Relaxed structures: CuCr2S4

The crystal structure of CuCr2S4 was changed from I41/amd to C2/m, Fd-3m or P2/m. The composition was held, and the atoms and the lattice relaxed within each structure's symmetry.

CuCr2S4 (C2/m), spin-polarized, not the ground state, relaxed in PBEsol (VASP):
{"group": "C2/m", "cell": {"a": 12.205, "b": 3.277, "c": 5.59, "beta": 115.76}, "sites": [["Cr", "4i", 0.2428, 0, 0.1878], ["Cu", "2d", 0, 0.5, 0.5], ["S", "4i", 0.1138, 0.5, 0.9593], ["S", "4i", 0.1468, 0, 0.4844]]}

CuCr2S4 (P2/m), spin-polarized, relaxed in PBEsol (VASP):
{"group": "P2/m", "cell": {"a": 5.528, "b": 3.41, "c": 5.813, "beta": 91.79}, "sites": [["Cr", "1b", 0, 0.5, 0], ["Cr", "1c", 0, 0, 0.5], ["Cu", "1g", 0.5, 0, 0.5], ["S", "2m", 0.2358, 0, 0.1691], ["S", "2n", 0.2428, 0.5, 0.6735]]}
